Relaxed structures: LiSbS2

One point defect at a time was put into LiSbS2: S vacancy; Sb vacancy. The perfect cell has 32 atoms. Its lattice was held, and the atoms relaxed.

LiSbS2 (C2/c), relaxed in PBEsol (VASP):
{"group": "C2/c", "cell": {"a": 7.59, "b": 7.597, "c": 6.648, "beta": 124.74}, "sites": [["Li", "4e", 0, 0.1253, 0.25], ["S", "8f", 0.2491, 0.3748, 0.2481], ["Sb", "4e", 0, 0.3744, 0.75]]}

A neutral S vacancy in LiSbS2 (C2/c), 32-atom cell, relaxed in PBEsol (VASP):
31
Lattice="0 7.5975 0 -7.5741 3.7987 5.4755 7.6053 -3.7987 5.4508" pbc="T T T"
Li -1.021 0.974 1.22
S 1.053 2.598 1.377
Sb -1.072 4.713 1.443
S 1.12 6.55 1.351
Sb 4.797 2.776 4.01
Li -2.893 6.588 4.041
S -0.989 1.033 4.069
S 2.883 1.001 4.05
Li 1.012 2.848 4.069
S -4.825 4.794 4.061
S -0.927 4.793 4.102
S 2.816 4.846 4.075
Sb 0.997 6.567 4.071
S -4.694 8.592 4.14
Li 4.764 -0.926 4.38
Sb -2.808 2.692 4.49
Sb -1.175 1.152 6.655
S 4.818 -0.918 6.847
Li 2.892 0.953 6.823
S 4.872 2.779 6.818
S 0.984 2.95 6.822
Sb -4.755 4.652 6.8
S -2.774 6.703 6.797
S 1.081 6.684 6.812
Li -4.894 8.284 6.836
Sb 2.807 4.838 6.883
Li -0.719 5.005 6.904
S -0.958 1.047 9.531
Sb 0.957 2.722 9.497
S -0.99 4.827 9.483
Li 0.939 6.655 9.525

A neutral Sb vacancy in LiSbS2 (C2/c), 32-atom cell, relaxed in PBEsol (VASP):
{"group": "C2", "cell": {"a": 18.692, "b": 7.597, "c": 10.926, "beta": 125.7}, "sites": [["Li", "2a", 0, 0.9387, 0], ["Li", "2b", 0, 0.4313, 0.5], ["Li", "4c", 0.1215, 0.698, 0.8708], ["Li", "4c", 0.1222, 0.1772, 0.3717], ["Li", "4c", 0.2494, 0.4356, 0.2498], ["S", "4c", 0.0002, 0.9434, 0.2452], ["S", "4c", 0.0009, 0.448, 0.245], ["S", "4c", 0.1209, 0.6756, 0.1233], ["S", "4c", 0.1211, 0.1978, 0.1194], ["S", "4c", 0.1289, 0.6737, 0.6254], ["S", "4c", 0.1303, 0.1939, 0.6335], ["S", "4c", 0.247, 0.4458, 0.4992], ["S", "4c", 0.2497, 0.4481, 0.9971], ["Sb", "2a", 0, 0.4368, 0], ["Sb", "4c", 0.121, 0.1651, 0.8689], ["Sb", "4c", 0.1227, 0.6863, 0.3747], ["Sb", "4c", 0.2417, 0.4358, 0.7417]]}
